Relaxed structures: RuPt

In RuPt, every Ru atom was replaced by Rh, Ag or Ir. Each began in the structure of RuPt, and the atoms and the lattice relaxed within its symmetry.

RuPt (P4/nmm), relaxed in LDA (GPAW):
{"group": "P4/nmm", "origin": 2, "cell": {"a": 2.679, "c": 7.718}, "sites": [["Pt", "2c", 0.25, 0.25, 0.3658], ["Ru", "2c", 0.25, 0.25, 0.8878]]}

RuPt (P4/nmm), relaxed in MS1 (VASP):
{"group": "P4/nmm", "origin": 2, "cell": {"a": 2.693, "c": 7.768}, "sites": [["Pt", "2c", 0.25, 0.25, 0.3667], ["Ru", "2c", 0.25, 0.25, 0.8861]]}

RhPt (P4/nmm), relaxed in LDA (GPAW):
{"group": "P4/nmm", "origin": 2, "cell": {"a": 2.699, "c": 7.693}, "sites": [["Pt", "2c", 0.25, 0.25, 0.3679], ["Rh", "2c", 0.25, 0.25, 0.8835]]}

RhPt (P4/nmm), relaxed in MS1 (VASP):
{"group": "P4/nmm", "origin": 2, "cell": {"a": 2.712, "c": 7.721}, "sites": [["Pt", "2c", 0.25, 0.25, 0.3684], ["Rh", "2c", 0.25, 0.25, 0.8826]]}

AgPt (P4/nmm), relaxed in LDA (GPAW):
{"group": "P4/nmm", "origin": 2, "cell": {"a": 2.749, "c": 8.078}, "sites": [["Ag", "2c", 0.25, 0.25, 0.8717], ["Pt", "2c", 0.25, 0.25, 0.3799]]}

AgPt (P4/nmm), relaxed in MS1 (VASP):
{"group": "P4/nmm", "origin": 2, "cell": {"a": 2.768, "c": 8.208}, "sites": [["Ag", "2c", 0.25, 0.25, 0.8691], ["Pt", "2c", 0.25, 0.25, 0.3826]]}

IrPt (P4/nmm), relaxed in LDA (GPAW):
{"group": "P4/nmm", "origin": 2, "cell": {"a": 2.713, "c": 7.741}, "sites": [["Ir", "2c", 0.25, 0.25, 0.8841], ["Pt", "2c", 0.25, 0.25, 0.3678]]}

IrPt (P4/nmm), relaxed in MS1 (VASP):
{"group": "P4/nmm", "origin": 2, "cell": {"a": 2.717, "c": 7.765}, "sites": [["Ir", "2c", 0.25, 0.25, 0.8842], ["Pt", "2c", 0.25, 0.25, 0.3674]]}

AgPt (P4/nmm), held on the lattice of RuPt, relaxed in r2SCAN (VASP):
{"group": "P4/nmm", "origin": 2, "cell": {"a": 2.715, "c": 7.838}, "sites": [["Ag", "2c", 0.25, 0.25, 0.8744], ["Pt", "2c", 0.25, 0.25, 0.377]]}

AgPt (P4/nmm), held on the lattice of RuPt, relaxed in PBEsol (VASP):
{"group": "P4/nmm", "origin": 2, "cell": {"a": 2.699, "c": 7.775}, "sites": [["Ag", "2c", 0.25, 0.25, 0.8746], ["Pt", "2c", 0.25, 0.25, 0.3769]]}

AgPt (P4/nmm), held on the lattice of RuPt, relaxed in LDA (GPAW):
{"group": "P4/nmm", "origin": 2, "cell": {"a": 2.679, "c": 7.717}, "sites": [["Ag", "2c", 0.25, 0.25, 0.8748], ["Pt", "2c", 0.25, 0.25, 0.3768]]}

AgPt (P4/nmm), held on the lattice of RuPt, relaxed in MS1 (VASP):
{"group": "P4/nmm", "origin": 2, "cell": {"a": 2.693, "c": 7.769}, "sites": [["Ag", "2c", 0.25, 0.25, 0.8735], ["Pt", "2c", 0.25, 0.25, 0.3784]]}
